Computed properties of Cd3Mg2Se4Te (R3m)

Cd3Mg2Se4Te was modelled from Cd3Zn2Se4Te (R3m; itself made from CdSe by substitution) by replacing Zn by Mg.

How was it computed?
The geometry is from r2SCAN (500 eV cutoff) under symmetry constraints. Values from the hybrid HSE06 and PBEsol follow a separate relaxation.

Computing times, on virtual CPUs of a shared AMD EPYC server
Method | k-points | One run
r2SCAN | 7×7×7 | 1.9 min on 2 CPUs
PBEsol | 7×7×7 | 2 min on 1 CPU
r2SCAN+rVV10 | 7×7×7 | 58 s on 2 CPUs
HSE06 | 4×4×4 | 68 s on 4 CPUs
HISS+SOC | 4×4×4 | 3.7 min on 16 CPUs
One run is the wall time to compute the 10-atom cell from scratch, at fixed geometry with those k-points, plus any analysis of its bands, orbitals and charges, which differs between methods. Semilocal runs correct the energies, forces and stresses of HSE06 and HISS+SOC for a coarse k-mesh, and a single run's time leaves them out.

Spin-orbit coupling is left out of the properties listed below, though the crystal holds Te. The HSE06 k-mesh is coarse, which can put its gap about 0.1 eV off.

Where are the atoms?
The crystal is trigonal (R3m). Its primitive cell in JSON:
{"lattice_angstrom": [[2.1741, 3.7656, 0.0], [-2.1741, 3.7656, 0.0], [0.0, -2.5104, 17.7785]], "species": ["Mg", "Mg", "Se", "Se", "Se", "Se", "Cd", "Cd", "Cd", "Te"], "fractional": [[0.9989, 0.9989, 0.9966], [0.3949, 0.3949, 0.1847], [0.6516, 0.6516, 0.9547], [0.2517, 0.2517, 0.7552], [0.8522, 0.8522, 0.5566], [0.0473, 0.0473, 0.1419], [0.6016, 0.6016, 0.8048], [0.2018, 0.2018, 0.6056], [0.8026, 0.8026, 0.4079], [0.4473, 0.4473, 0.342]]}

What does the calculation predict?
Method | Band gap (eV) | Formation energy (eV/atom) | Volume per atom (Å³) | Bulk modulus (GPa)
r2SCAN | 0.78 | −0.974 | 29.11 | 48
HSE06 | 1.15 | −0.962 | 29.21 | n/a
PBEsol | 0.29 | −0.763 | 28.56 | 47

In r2SCAN the gap is direct; the valence edge is mainly Te p; the conduction edge is mainly Cd s and Se s.

What is known of its stability?
At 0 K, PBEsol finds no imaginary vibration at the zone centre.